Relaxed structures: Mo2Si

In Mo2Si, every Mo atom was replaced by V, Ge or Hf. Each began in the structure of Mo2Si, and the atoms and the lattice relaxed within its symmetry.

Mo2Si (I4/mcm), relaxed in optPBE-vdW (VASP):
{"group": "I4/mcm", "cell": {"a": 5.98, "c": 4.958}, "sites": [["Mo", "8h", 0.1564, 0.3436, 0.5], ["Si", "4a", 0, 0, 0.25]]}

Mo2Si (I4/mcm), relaxed in HSE03 (our DFT code):
{"group": "I4/mcm", "cell": {"a": 5.902, "c": 4.912}, "sites": [["Mo", "8h", 0.158, 0.342, 0.5], ["Si", "4a", 0, 0, 0.25]]}

V2Si (I4/mcm), relaxed in LDA (VASP):
{"group": "I4/mcm", "cell": {"a": 5.626, "c": 4.802}, "sites": [["Si", "4a", 0, 0, 0.25], ["V", "8h", 0.1527, 0.3473, 0.5]]}

V2Si (I4/mcm), relaxed in optPBE-vdW (VASP):
{"group": "I4/mcm", "cell": {"a": 5.741, "c": 4.88}, "sites": [["Si", "4a", 0, 0, 0.25], ["V", "8h", 0.1537, 0.3463, 0.5]]}

V2Si (I4/mcm), relaxed in r2SCAN+SOC (our DFT code):
{"group": "I4/mcm", "cell": {"a": 5.714, "c": 4.814}, "sites": [["Si", "4a", 0, 0, 0.25], ["V", "8h", 0.1561, 0.3439, 0.5]]}

V2Si (I4/mcm), relaxed in HSE03 (our DFT code):
{"group": "I4/mcm", "cell": {"a": 5.658, "c": 4.859}, "sites": [["Si", "4a", 0, 0, 0.25], ["V", "8h", 0.1521, 0.3479, 0.5]]}

V2Si (I4/mcm), relaxed in HSE06 (our DFT code):
{"group": "I4/mcm", "cell": {"a": 5.652, "c": 4.861}, "sites": [["Si", "4a", 0, 0, 0.25], ["V", "8h", 0.1519, 0.3481, 0.5]]}

Ge2Si (I4/mcm), unstable to distortion according to a learned potential, relaxed in r2SCAN (our DFT code):
{"group": "I4/mcm", "cell": {"a": 6.275, "c": 5.39}, "sites": [["Ge", "8h", 0.147, 0.353, 0.5], ["Si", "4a", 0, 0, 0.25]]}

Ge2Si (I4/mcm), unstable to distortion according to a learned potential, relaxed in PBEsol (our DFT code):
{"group": "I4/mcm", "cell": {"a": 6.252, "c": 5.339}, "sites": [["Ge", "8h", 0.1485, 0.3515, 0.5], ["Si", "4a", 0, 0, 0.25]]}

Ge2Si (I4/mcm), unstable to distortion according to a learned potential, relaxed in LDA (VASP):
{"group": "I4/mcm", "cell": {"a": 6.239, "c": 5.332}, "sites": [["Ge", "8h", 0.1482, 0.3518, 0.5], ["Si", "4a", 0, 0, 0.25]]}

Ge2Si (I4/mcm), unstable to distortion according to a learned potential, relaxed in r2SCAN+SOC (our DFT code):
{"group": "I4/mcm", "cell": {"a": 6.271, "c": 5.399}, "sites": [["Ge", "8h", 0.1469, 0.3531, 0.5], ["Si", "4a", 0, 0, 0.25]]}

Ge2Si (I4/mcm), unstable to distortion according to a learned potential, relaxed in HSE06 (our DFT code):
{"group": "I4/mcm", "cell": {"a": 6.207, "c": 5.508}, "sites": [["Ge", "8h", 0.1494, 0.3506, 0.5], ["Si", "4a", 0, 0, 0.25]]}

V2Si (I4/mcm), held on the lattice of Mo2Si, relaxed in r2SCAN (our DFT code):
{"group": "I4/mcm", "cell": {"a": 5.933, "c": 4.918}, "sites": [["Si", "4a", 0, 0, 0.25], ["V", "8h", 0.1595, 0.3405, 0.5]]}

V2Si (I4/mcm), held on the lattice of Mo2Si, relaxed in PBEsol (our DFT code):
{"group": "I4/mcm", "cell": {"a": 5.908, "c": 4.896}, "sites": [["Si", "4a", 0, 0, 0.25], ["V", "8h", 0.1588, 0.3412, 0.5]]}

V2Si (I4/mcm), held on the lattice of Mo2Si, relaxed in LDA (VASP):
{"group": "I4/mcm", "cell": {"a": 5.882, "c": 4.872}, "sites": [["Si", "4a", 0, 0, 0.25], ["V", "8h", 0.1574, 0.3426, 0.5]]}

V2Si (I4/mcm), held on the lattice of Mo2Si, relaxed in r2SCAN+SOC (our DFT code):
{"group": "I4/mcm", "cell": {"a": 5.933, "c": 4.919}, "sites": [["Si", "4a", 0, 0, 0.25], ["V", "8h", 0.1593, 0.3407, 0.5]]}

V2Si (I4/mcm), held on the lattice of Mo2Si, relaxed in HSE06 (our DFT code):
{"group": "I4/mcm", "cell": {"a": 5.898, "c": 4.909}, "sites": [["Si", "4a", 0, 0, 0.25], ["V", "8h", 0.1521, 0.3479, 0.5]]}
